Relaxed structures: La2Pt6Zn

Films of La2Pt6Zn with (0001) faces were cut to different thicknesses. Each has the bulk's composition, and bare surfaces. Indices refer to the conventional cell of the ordered crystal (P-3m1). The in-plane lattice was held at the bulk's, and all atoms relaxed.

La2Pt6Zn (P-3m1), relaxed in PBEsol (Quantum ESPRESSO):
{"group": "P-3m1", "cell": {"a": 5.624, "c": 6.058}, "sites": [["La", "2d", "1/3", "2/3", 0.1606], ["Pt", "6i", 0.1718, 0.3437, 0.6839], ["Zn", "1a", 0, 0, 0]]}

The (0001) surface of La2Pt6Zn (P-3m1), 6.1 Å film, relaxed in r2SCAN (VASP):
9
Lattice="5.6736 0 0 -2.8368 4.9135 0 0 0 16.8378" pbc="T T F"
Pt 0 1.682 6.527
Pt -1.38 4.073 6.527
Pt 1.38 4.073 6.527
La 2.837 1.638 7.516
Zn 0 0 8.419
La 0 3.276 9.322
Pt 1.456 0.841 10.31
Pt 4.217 0.841 10.31
Pt 2.837 3.232 10.31

The (0001) surface of La2Pt6Zn (P-3m1), 6.1 Å film, relaxed in PBEsol (Quantum ESPRESSO):
9
Lattice="5.6242 0 0 -2.8121 4.8707 0 0 0 16.8378" pbc="T T F"
Pt 0 1.667 6.536
Pt -1.369 4.037 6.536
Pt 1.369 4.037 6.536
La 2.812 1.624 7.538
Zn 0 0 8.419
La 0 3.247 9.3
Pt 1.443 0.833 10.301
Pt 4.181 0.833 10.301
Pt 2.812 3.204 10.301

The (0001) surface of La2Pt6Zn (P-3m1), 12.1 Å film, relaxed in r2SCAN (VASP):
18
Lattice="5.6736 0 0 -2.8368 4.9135 0 0 0 22.9082" pbc="T T F"
Pt 0 1.681 6.498
Pt -1.381 4.073 6.498
Pt 1.381 4.073 6.498
La 2.837 1.638 7.452
Zn 0 0 8.394
La 0 3.276 9.342
Pt 1.463 0.845 10.314
Pt 4.211 0.845 10.314
Pt 2.837 3.224 10.314
Pt 0 1.689 12.594
Pt -1.374 4.069 12.594
Pt 1.374 4.069 12.594
La 2.837 1.638 13.566
Zn 0 0 14.514
La 0 3.276 15.456
Pt 1.456 0.84 16.41
Pt 4.218 0.84 16.41
Pt 2.837 3.233 16.41

The (0001) surface of La2Pt6Zn (P-3m1), 12.1 Å film, relaxed in PBEsol (Quantum ESPRESSO):
18
Lattice="5.6242 0 0 -2.8121 4.8707 0 0 0 22.9082" pbc="T T F"
Pt 0 1.666 6.542
Pt -1.369 4.037 6.542
Pt 1.369 4.037 6.542
La 2.812 1.624 7.504
Zn 0 0 8.43
La 0 3.247 9.359
Pt 1.452 0.838 10.34
Pt 4.172 0.838 10.34
Pt 2.812 3.194 10.34
Pt 0 1.677 12.568
Pt -1.36 4.032 12.568
Pt 1.36 4.032 12.568
La 2.812 1.624 13.549
Zn 0 0 14.478
La 0 3.247 15.404
Pt 1.443 0.833 16.366
Pt 4.181 0.833 16.366
Pt 2.812 3.204 16.366

The (0001) surface of La2Pt6Zn (P-3m1), 18.2 Å film, relaxed in r2SCAN (VASP):
27
Lattice="5.6736 0 0 -2.8368 4.9135 0 0 0 28.9786" pbc="T T F"
Pt 0 1.681 6.457
Pt -1.381 4.073 6.457
Pt 1.381 4.073 6.457
La 2.837 1.638 7.424
Zn 0 0 8.356
La 0 3.276 9.31
Pt 1.461 0.843 10.277
Pt 4.213 0.843 10.277
Pt 2.837 3.226 10.277
Pt 0 1.686 12.564
Pt -1.376 4.07 12.564
Pt 1.376 4.07 12.564
La 2.837 1.638 13.515
Zn 0 0 14.489
La 0 3.276 15.464
Pt 1.461 0.843 16.414
Pt 4.213 0.843 16.414
Pt 2.837 3.227 16.414
Pt 0 1.687 18.701
Pt -1.376 4.07 18.701
Pt 1.376 4.07 18.701
La 2.837 1.638 19.669
Zn 0 0 20.622
La 0 3.276 21.555
Pt 1.456 0.841 22.522
Pt 4.218 0.841 22.522
Pt 2.837 3.232 22.522

The (0001) surface of La2Pt6Zn (P-3m1), 18.2 Å film, relaxed in PBEsol (Quantum ESPRESSO):
27
Lattice="5.6242 0 0 -2.8121 4.8707 0 0 0 28.9786" pbc="T T F"
Pt 0 1.667 6.537
Pt -1.369 4.037 6.537
Pt 1.369 4.037 6.537
La 2.812 1.624 7.511
Zn 0 0 8.427
La 0 3.247 9.361
Pt 1.45 0.837 10.337
Pt 4.174 0.837 10.337
Pt 2.812 3.196 10.337
Pt 0 1.673 12.572
Pt -1.363 4.034 12.572
Pt 1.363 4.034 12.572
La 2.812 1.624 13.528
Zn 0 0 14.489
La 0 3.247 15.451
Pt 1.449 0.837 16.407
Pt 4.175 0.837 16.407
Pt 2.812 3.197 16.407
Pt 0 1.675 18.641
Pt -1.362 4.033 18.641
Pt 1.362 4.033 18.641
La 2.812 1.624 19.617
Zn 0 0 20.552
La 0 3.247 21.468
Pt 1.443 0.833 22.442
Pt 4.181 0.833 22.442
Pt 2.812 3.204 22.442
